Relaxed structures: Ge9Si

One point defect at a time was put into Ge9Si: Ge-on-Si antisite; H interstitial. The perfect cell has 40 atoms. Its lattice was held, and the atoms relaxed.

Ge9Si (I-4), relaxed in r2SCAN+D3(BJ)-ATM (our DFT code):
{"group": "I-4", "cell": {"a": 8.9, "c": 5.626}, "sites": [["Ge", "2c", 0, 0.5, 0.25], ["Ge", "8g", 0.0984, 0.8028, 0.7453], ["Ge", "8g", 0.1001, 0.299, 0], ["Si", "2b", 0, 0, 0.5]]}

Ge9Si (I-4), relaxed in LDA (CP2K):
{"group": "I-4", "cell": {"a": 8.803, "c": 5.568}, "sites": [["Ge", "2c", 0, 0.5, 0.25], ["Ge", "8g", 0.0986, 0.8024, 0.7458], ["Ge", "8g", 0.1001, 0.2991, 0], ["Si", "2b", 0, 0, 0.5]]}

A neutral Ge-on-Si antisite in Ge9Si (I-4), 40-atom cell, relaxed in r2SCAN (our DFT code):
{"group": "I-4", "cell": {"a": 12.628, "c": 11.294}, "sites": [["Ge", "2a", 0, 0, 0], ["Ge", "8g", 0.049, 0.6476, 0.627], ["Ge", "8g", 0.0494, 0.1478, 0.3775], ["Ge", "8g", 0.0497, 0.6478, 0.1276], ["Ge", "8g", 0.0502, 0.1502, 0.8751], ["Ge", "8g", 0.099, 0.3011, 0], ["Ge", "8g", 0.0997, 0.8001, 0.7493], ["Ge", "8g", 0.0998, 0.7999, 0.2508], ["Ge", "8g", 0.0998, 0.3003, 0.4999], ["Ge", "8g", 0.2494, 0.2498, 0.1245], ["Si", "2b", 0, 0, 0.5], ["Si", "2c", 0, 0.5, 0.25], ["Si", "2d", 0, 0.5, 0.75]]}

A neutral Ge-on-Si antisite in Ge9Si (I-4), 40-atom cell, relaxed in PBEsol (our DFT code):
{"group": "I-4", "cell": {"a": 12.625, "c": 11.29}, "sites": [["Ge", "2a", 0, 0, 0], ["Ge", "8g", 0.0489, 0.6475, 0.6271], ["Ge", "8g", 0.0494, 0.1477, 0.3776], ["Ge", "8g", 0.0498, 0.6477, 0.1278], ["Ge", "8g", 0.0502, 0.1502, 0.8751], ["Ge", "8g", 0.0989, 0.3012, 0.9999], ["Ge", "8g", 0.0997, 0.8001, 0.7492], ["Ge", "8g", 0.0998, 0.3003, 0.4999], ["Ge", "8g", 0.0998, 0.7999, 0.2509], ["Ge", "8g", 0.2493, 0.2498, 0.1244], ["Si", "2b", 0, 0, 0.5], ["Si", "2c", 0, 0.5, 0.25], ["Si", "2d", 0, 0.5, 0.75]]}

A neutral Ge-on-Si antisite in Ge9Si (I-4), 40-atom cell, relaxed in r2SCAN+D3(BJ)-ATM (our DFT code):
{"group": "I-4", "cell": {"a": 12.587, "c": 11.253}, "sites": [["Ge", "2a", 0, 0, 0], ["Ge", "8g", 0.049, 0.6476, 0.627], ["Ge", "8g", 0.0494, 0.1478, 0.3775], ["Ge", "8g", 0.0498, 0.6478, 0.1276], ["Ge", "8g", 0.0502, 0.1502, 0.8751], ["Ge", "8g", 0.099, 0.3011, 0.9999], ["Ge", "8g", 0.0997, 0.8001, 0.7492], ["Ge", "8g", 0.0998, 0.7999, 0.2508], ["Ge", "8g", 0.0998, 0.3003, 0.4999], ["Ge", "8g", 0.2494, 0.2498, 0.1244], ["Si", "2b", 0, 0, 0.5], ["Si", "2c", 0, 0.5, 0.25], ["Si", "2d", 0, 0.5, 0.75]]}

A neutral Ge-on-Si antisite in Ge9Si (I-4), 40-atom cell, relaxed in LDA (CP2K):
{"group": "I-4", "cell": {"a": 12.45, "c": 11.136}, "sites": [["Ge", "2a", 0, 0, 0], ["Ge", "8g", 0.0491, 0.6479, 0.6267], ["Ge", "8g", 0.0494, 0.148, 0.3772], ["Ge", "8g", 0.0498, 0.6481, 0.1273], ["Ge", "8g", 0.0501, 0.1502, 0.8751], ["Ge", "8g", 0.0991, 0.301, 0.9999], ["Ge", "8g", 0.0997, 0.8001, 0.7494], ["Ge", "8g", 0.0998, 0.3003, 0.4999], ["Ge", "8g", 0.0999, 0.8, 0.2508], ["Ge", "8g", 0.2494, 0.2498, 0.1245], ["Si", "2b", 0, 0, 0.5], ["Si", "2c", 0, 0.5, 0.25], ["Si", "2d", 0, 0.5, 0.75]]}

A neutral H interstitial in Ge9Si (I-4), 40-atom cell, relaxed in r2SCAN (our DFT code):
41
Lattice="8.9295 0 -5.6471 0 8.9295 5.6471 8.9295 0 5.6471" pbc="T T T"
Si 8.884 0.048 -2.77
Ge 10.676 0.898 -1.418
Ge 5.335 2.738 -1.371
Ge 8.938 4.467 -1.405
Ge 6.229 0.936 0.028
Ge 15.193 0.89 0.024
Ge 9.811 2.68 0.021
Si 13.431 4.417 0.048
Ge 8.05 6.265 -0.01
Ge 13.376 0.022 1.421
Ge 2.696 3.573 1.361
Ge 11.615 3.606 1.396
Ge 6.248 5.34 1.366
Ge 4.478 0.077 1.501
Ge 8.04 1.775 1.457
Ge 16.961 1.788 1.46
Ge 9.724 7.196 1.524
Si 8.906 0.004 2.834
Ge 12.501 1.825 2.84
Ge 7.132 3.587 2.838
Ge 16.053 3.601 2.838
Ge 1.759 5.326 2.768
Ge 10.722 5.383 2.846
Ge 5.417 7.156 2.776
Ge 3.557 1.853 2.881
Ge 14.272 7.152 2.85
Ge 3.739 5.937 4.028
Ge 10.633 0.972 4.182
Ge 8.907 4.511 4.243
Ge 16.092 8.055 4.222
Ge 5.367 2.7 4.293
Ge 12.504 6.249 4.283
Ge 7.135 8.093 4.253
H 3.099 7.132 4.997
Ge 9.78 2.713 5.652
Si 13.386 4.489 5.66
Ge 8.022 6.299 5.664
Ge 11.59 8.057 5.66
Ge 2.492 8.379 5.909
Ge 6.226 5.383 7.051
Ge 9.803 7.194 7.093

A neutral H interstitial in Ge9Si (I-4), 40-atom cell, relaxed in PBEsol (our DFT code):
41
Lattice="8.9273 0 -5.6452 0 8.9273 5.6452 8.9273 0 5.6452" pbc="T T T"
Si 8.883 0.05 -2.768
Ge 10.673 0.898 -1.419
Ge 5.334 2.742 -1.371
Ge 8.934 4.463 -1.399
Ge 6.231 0.94 0.023
Ge 15.191 0.889 0.026
Ge 9.809 2.675 0.021
Ge 8.042 6.267 -0.012
Si 13.429 4.413 0.053
Ge 13.37 0.026 1.418
Ge 2.697 3.572 1.359
Ge 11.611 3.604 1.394
Ge 6.243 5.338 1.366
Ge 4.487 0.076 1.5
Ge 8.037 1.774 1.456
Ge 16.96 1.788 1.46
Ge 9.715 7.188 1.526
Si 8.898 0.005 2.831
Ge 12.501 1.83 2.838
Ge 7.128 3.586 2.836
Ge 16.05 3.602 2.838
Ge 1.752 5.325 2.767
Ge 10.723 5.38 2.845
Ge 14.268 7.146 2.85
Ge 5.421 7.163 2.775
Ge 3.555 1.853 2.879
Ge 3.741 5.933 4.027
Ge 10.631 0.972 4.171
Ge 8.906 4.51 4.239
Ge 16.084 8.057 4.221
Ge 5.366 2.697 4.29
Ge 12.501 6.246 4.285
Ge 7.14 8.09 4.255
H 3.086 7.114 5.01
Ge 9.778 2.713 5.65
Si 13.383 4.489 5.657
Ge 8.025 6.295 5.661
Ge 11.586 8.056 5.655
Ge 2.488 8.385 5.908
Ge 6.229 5.38 7.047
Ge 9.801 7.196 7.09

A neutral H interstitial in Ge9Si (I-4), 40-atom cell, relaxed in r2SCAN+D3(BJ)-ATM (our DFT code):
41
Lattice="8.9004 0 -5.6263 0 8.9004 5.6263 8.9004 0 5.6263" pbc="T T T"
Si 8.855 0.047 -2.759
Ge 10.642 0.895 -1.413
Ge 5.318 2.729 -1.367
Ge 8.91 4.452 -1.4
Ge 6.208 0.934 0.028
Ge 15.143 0.886 0.024
Ge 9.779 2.671 0.021
Si 13.387 4.403 0.049
Ge 8.025 6.244 -0.011
Ge 13.333 0.022 1.416
Ge 2.686 3.56 1.356
Ge 11.576 3.594 1.391
Ge 6.228 5.323 1.36
Ge 4.464 0.077 1.496
Ge 8.013 1.769 1.452
Ge 16.906 1.782 1.454
Ge 9.692 7.171 1.518
Si 8.876 0.003 2.823
Ge 12.46 1.819 2.83
Ge 7.108 3.575 2.827
Ge 16.001 3.59 2.827
Ge 1.754 5.308 2.757
Ge 10.687 5.365 2.835
Ge 5.4 7.133 2.766
Ge 14.225 7.129 2.84
Ge 3.546 1.848 2.872
Ge 3.727 5.917 4.012
Ge 10.598 0.968 4.166
Ge 8.878 4.496 4.228
Ge 16.039 8.028 4.207
Ge 7.111 8.067 4.239
Ge 5.35 2.692 4.278
Ge 12.463 6.228 4.267
H 3.089 7.109 4.978
Ge 9.747 2.704 5.63
Si 13.342 4.475 5.64
Ge 7.996 6.279 5.643
Ge 11.552 8.031 5.639
Ge 2.483 8.354 5.888
Ge 6.206 5.367 7.026
Ge 9.771 7.17 7.066

A neutral H interstitial in Ge9Si (I-4), 40-atom cell, relaxed in LDA (CP2K):
41
Lattice="8.8034 0 -5.5681 0 8.8034 5.5681 8.8034 0 5.5681" pbc="T T T"
Si 8.758 0.048 -2.731
Ge 10.529 0.887 -1.396
Ge 5.262 2.698 -1.355
Ge 8.813 4.402 -1.386
Ge 6.139 0.924 0.028
Ge 14.977 0.877 0.024
Ge 9.671 2.641 0.021
Ge 7.937 6.173 -0.012
Si 13.241 4.356 0.051
Ge 2.655 3.518 1.344
Ge 6.164 5.266 1.35
Ge 13.187 0.022 1.401
Ge 7.923 1.752 1.435
Ge 16.72 1.766 1.436
Ge 11.446 3.553 1.38
Ge 4.416 0.078 1.483
Ge 9.585 7.089 1.501
Ge 1.732 5.248 2.726
Ge 5.344 7.057 2.735
Si 8.778 0.001 2.793
Ge 3.508 1.828 2.843
Ge 12.327 1.799 2.801
Ge 7.032 3.536 2.798
Ge 15.827 3.551 2.797
Ge 10.57 5.305 2.806
Ge 14.07 7.052 2.811
Ge 3.688 5.85 3.961
Ge 10.486 0.959 4.123
Ge 5.293 2.661 4.232
Ge 8.781 4.446 4.184
Ge 12.325 6.163 4.22
Ge 15.861 7.939 4.168
Ge 7.031 7.979 4.199
H 3.057 7.034 4.926
Ge 9.642 2.674 5.571
Si 13.197 4.427 5.582
Ge 7.91 6.209 5.584
Ge 11.427 7.943 5.58
Ge 2.453 8.27 5.836
Ge 6.142 5.312 6.956
Ge 9.667 7.09 6.989
